PbCoC2O6 (R-3m)

PbCoC2O6 was derived from SrFeC2O6 (R-3m) by replacing Sr by Pb, then replacing Fe by Co.

We optimised the atoms and lattice with plane-wave r2SCAN in VASP, keeping the symmetry. For comparison we relaxed it with PBEsol (Quantum ESPRESSO).

Computing times, on virtual CPUs of a shared Intel Xeon server
Method | k-points | One run
r2SCAN (VASP) | 7×7×7 | not given
r2SCAN (GPAW) | 7×7×7 | 9.4 min on 8 CPUs
PBEsol (Quantum ESPRESSO) | 7×7×7 | not given
PBEsol+DMFT (w2dynamics) | 8×8×8 | not given
One run is the wall time to compute the 10-atom cell from scratch, at fixed geometry with those k-points, plus any analysis of its bands, orbitals and charges, which differs between methods. DMFT's k-points and times are for primitive cells, which can have fewer atoms, and one run covers its bands and all the iterations of its loop.

A machine-learned potential finds that this structure, once disturbed, distorts and gains at least 57 meV per atom. r2SCAN often misses the gap of magnetic compounds like this one. The formation energy's elemental references include diamond-cubic C. The spins were started parallel, and another order may lie lower.

Formation energy (eV/atom): r2SCAN gives −1.375, PBEsol gives −1.227
Spin moment per atom (μB): r2SCAN gives 0.30, PBEsol gives 0.30
Volume per atom (Å³): r2SCAN gives 11.62, PBEsol gives 11.42

It has no band gap in r2SCAN, and the states at the Fermi level are mainly Co d. The hybrid HSE06 in the program VASP has no result, as it failed a test of convergence. Dynamical mean-field theory (PBEsol+DMFT in w2dynamics; U = 8.1 eV and J = 0.88 eV on Co d; a static U of 8 eV on O p) describes the paramagnet at 600 K. Such results depend on U and J, and a gap is typically 0.6 eV off. The paramagnet is an insulator, whose states are 93% Co d just below the gap and 0% just above. It has a gap of about 2.4 eV and unscreened d moments of up to 2.8 μB.

At 0 K, the machine-learned potential SevenNet-l3i5 finds it unstable, with imaginary vibration at the zone centre (down to 164i cm⁻¹).

The crystal is trigonal (R-3m). Its primitive cell in JSON:
{"lattice_angstrom": [[2.4846, 1.4345, 5.4347], [-2.4846, 1.4345, 5.4347], [0.0, -2.8689, 5.4347]], "species": ["C", "C", "O", "O", "O", "O", "O", "O", "Co", "Pb"], "fractional": [[0.2435, 0.2435, 0.2435], [0.7565, 0.7565, 0.7565], [0.3958, 0.9475, 0.3958], [0.6042, 0.0525, 0.6042], [0.3958, 0.3958, 0.9475], [0.6042, 0.6042, 0.0525], [0.9475, 0.3958, 0.3958], [0.0525, 0.6042, 0.6042], [0.5, 0.5, 0.5], [0.0, 0.0, 0.0]]}